Relaxed structures: GaIn5N6

Biaxial strain was applied to GaIn5N6 in the (11-20) plane. Positive strain is tensile. The atoms and the rest of the lattice relaxed, so that the only stress is the imposed one.

GaIn5N6 (P3m1), -1.5% biaxial strain in the (11-20) plane, relaxed in PBE (VASP):
{"group": "Cm", "cell": {"a": 6.012, "b": 3.571, "c": 16.906, "beta": 90.0}, "sites": [["Ga", "2a", 0.0007, 0, 0.8355], ["In", "2a", 0.3344, 0, 0.6747], ["In", "2a", 0.3347, 0, 0.3331], ["In", "2a", 0.3351, 0, 0.9916], ["In", "2a", 0.4984, 0.5, 0.5039], ["In", "2a", 0.4986, 0.5, 0.1624], ["N", "2a", 0.335, 0, 0.8042], ["N", "2a", 0.3362, 0, 0.4614], ["N", "2a", 0.3365, 0, 0.12], ["N", "2a", 0.4965, 0.5, 0.6321], ["N", "2a", 0.4968, 0.5, 0.2907], ["N", "2a", 0.4971, 0.5, 0.9503]]}

GaIn5N6 (P3m1), +1.5% biaxial strain in the (11-20) plane, relaxed in PBE (VASP):
{"group": "Cm", "cell": {"a": 6.195, "b": 3.482, "c": 17.421, "beta": 90.0}, "sites": [["Ga", "2a", 0.0011, 0, 0.1636], ["In", "2a", 0.1673, 0.5, 0.3246], ["In", "2a", 0.1679, 0.5, 0.666], ["In", "2a", 0.1685, 0.5, 0.0074], ["In", "2a", 0.4984, 0.5, 0.4953], ["In", "2a", 0.499, 0.5, 0.8367], ["N", "2a", 0.1676, 0.5, 0.1968], ["N", "2a", 0.1689, 0.5, 0.5395], ["N", "2a", 0.1695, 0.5, 0.8808], ["N", "2a", 0.4967, 0.5, 0.3689], ["N", "2a", 0.4973, 0.5, 0.7101], ["N", "2a", 0.4978, 0.5, 0.0505]]}

GaIn5N6 (P3m1), +3% biaxial strain in the (11-20) plane, relaxed in PBE (VASP):
{"group": "Cm", "cell": {"a": 6.287, "b": 3.447, "c": 17.679, "beta": 90.0}, "sites": [["Ga", "2a", 0.0028, 0, 0.1631], ["In", "2a", 0.1673, 0.5, 0.3244], ["In", "2a", 0.1687, 0.5, 0.6657], ["In", "2a", 0.1703, 0.5, 0.007], ["In", "2a", 0.4969, 0.5, 0.4951], ["In", "2a", 0.4984, 0.5, 0.8364], ["N", "2a", 0.1677, 0.5, 0.1971], ["N", "2a", 0.1706, 0.5, 0.5398], ["N", "2a", 0.1721, 0.5, 0.881], ["N", "2a", 0.4937, 0.5, 0.3692], ["N", "2a", 0.4952, 0.5, 0.7104], ["N", "2a", 0.4965, 0.5, 0.0508]]}

GaIn5N6 (P3m1), +3% biaxial strain in the (11-20) plane, other dimensions held, relaxed in PBE (VASP):
{"group": "Cm", "cell": {"a": 6.287, "b": 3.524, "c": 17.679, "beta": 90.0}, "sites": [["Ga", "2a", 0.0019, 0, 0.1631], ["In", "2a", 0.1667, 0.5, 0.3248], ["In", "2a", 0.1678, 0.5, 0.6661], ["In", "2a", 0.1688, 0.5, 0.0073], ["In", "2a", 0.4982, 0.5, 0.4955], ["In", "2a", 0.4993, 0.5, 0.8368], ["N", "2a", 0.1669, 0.5, 0.197], ["N", "2a", 0.1689, 0.5, 0.5395], ["N", "2a", 0.1699, 0.5, 0.8807], ["N", "2a", 0.4961, 0.5, 0.3689], ["N", "2a", 0.4973, 0.5, 0.7101], ["N", "2a", 0.4981, 0.5, 0.0503]]}
